Li3AgY4Se8 (P-3m1)

Li3AgY4Se8 was derived from LiLuTe2 (P-3m1) by replacing 25% of the Li by Ag in an ordered pattern, then replacing Te by Se, then replacing Lu by Y.

GPAW relaxed the cell in PBEsol, with GPAW's PBE PAW data sets, plane waves to 550 eV, Gaussian smearing of 0.02 eV. That geometry also served for the hybrid HSE06 (VASP). A copy was also relaxed with the machine-learned potential PET-OMAD-S and r2SCAN (GPAW).

Computing times, on virtual CPUs of a shared AMD EPYC server
Method | k-points | One run
PBEsol (GPAW) | 4×4×4 | 3 min on 4 CPUs
r2SCAN (GPAW) | 4×4×4 | 7.5 min on 8 CPUs
mBEEF (VASP) | 4×4×4 | not given
HSE06 (VASP) | 2×2×2 | not given
HSE12s (VASP) | 2×2×2 | not given
PET-OMAD-S | n/a | under 1 s on 1 CPU
One run is the wall time to compute the 16-atom cell from scratch, at fixed geometry with those k-points, plus any analysis of its bands, orbitals and charges, which differs between methods.

The crystal is trigonal, P-3m1 (No. 164), with a = 7.935 Å, c = 6.623 Å. Its sites are Ag 1a (0, 0, 0); Li 3e (0, 1/2, 0); Se 6i (0.1680, 0.3360, 0.248), 2d (2/3, 1/3, 0.246); Y 1b (0, 0, 1/2), 3f (0, 1/2, 1/2).

At 0 K, PET-OMAD-S finds no imaginary vibration in a supercell of 32 atoms.

Property | PBEsol | HSE06 | PET-OMAD-S | r2SCAN
Band gap (eV) | 0.97 | 1.94 | n/a | 1.63
Formation energy (eV/atom) | −1.573 | n/a | −1.568 | n/a
Volume per atom (Å³) | 22.57 | n/a | 22.63 | 23.65
Bulk modulus (GPa) | 49 | n/a | 45 | 47
Harmonic-mean electron mass (m_e) | 0.415 | n/a | n/a | n/a
Harmonic-mean hole mass (m_e) | 0.33 | n/a | n/a | n/a
Shear modulus (GPa) | 27 | n/a | 25 | 24
Debye temperature from elasticity (K) | 268 | n/a | 258 | 255

In PBEsol the gap is direct; the valence edge is mainly Se p and Ag d; the conduction edge is mainly Y d.